Orthorhombic PbZrSn2O8 from first principles

This crystal was modelled from PbSn3O8 (Cmmm; itself made from SnO2 by substitution) by replacing 33.3% of the Sn by Zr in an ordered pattern.

How was it computed?
VASP relaxed the cell in PBEsol, with PBE PAW potentials (O, Zr_sv, Sn_d, Pb_d), a 520 eV cutoff, Gaussian smearing of 0.02 eV. That geometry also served for the hybrid PBE0 (VASP). A copy was also relaxed with the machine-learned potential SevenNet-0+D3(BJ).

Computing times, on virtual CPUs of a shared server
Method | k-points | One run
PBEsol (VASP) | 5×5×4 | 3.4 min on 1 CPU
TPSS (VASP) | 5×5×4 | 6.1 min on 1 CPU
PBE0 (VASP) | 3×3×2 | 10 min on 2 CPUs
SevenNet-0+D3(BJ) | n/a | under 1 s on 1 CPU
One run is the wall time to compute the 12-atom cell from scratch, at fixed geometry with those k-points, plus any analysis of its bands, orbitals and charges, which differs between methods.

Spin-orbit coupling is left out of the properties listed below, though the crystal holds Pb.

What does the calculation predict?
Property | Method and value
Band gap (eV) | PBEsol gives 1.09, PBE0 gives 3.38
Formation energy (eV/atom) | PBEsol gives −1.968, SevenNet-0+D3(BJ) gives −1.951
Volume per atom (Å³) | PBEsol gives 12.84, SevenNet-0+D3(BJ) gives 13.05
Bulk modulus (GPa) | SevenNet-0+D3(BJ) gives 167
Harmonic-mean electron mass (m_e) | PBEsol gives 0.260

In PBEsol the gap is direct; the valence edge is mainly O p; the conduction edge is mainly O p, Pb s, O s and Sn s.

What is known of its stability?
At 0 K, SevenNet-0+D3(BJ) finds no imaginary vibration in a supercell of 48 atoms. Its PBEsol energy of mixing from PbSn3O8 and PbZr3O8 in the Cmmm structure is +11 meV/atom.

Where are the atoms?
The crystal is orthorhombic (Cmm2). Its primitive cell in extended XYZ format, in Å:
12
Lattice="3.4327 -3.423 0 3.4327 3.423 0 0 0 6.5547" pbc="T T T"
O 1.345 0 1.714
O 5.52 0 1.714
O 3.433 -1.268 6.538
O 3.433 1.268 6.538
O 1.364 0 4.851
O 5.502 0 4.851
O 3.433 -1.338 3.281
O 3.433 1.338 3.281
Zr 3.433 0 1.666
Sn 3.433 0 4.885
Sn 0 0 3.288
Pb 0 0 6.551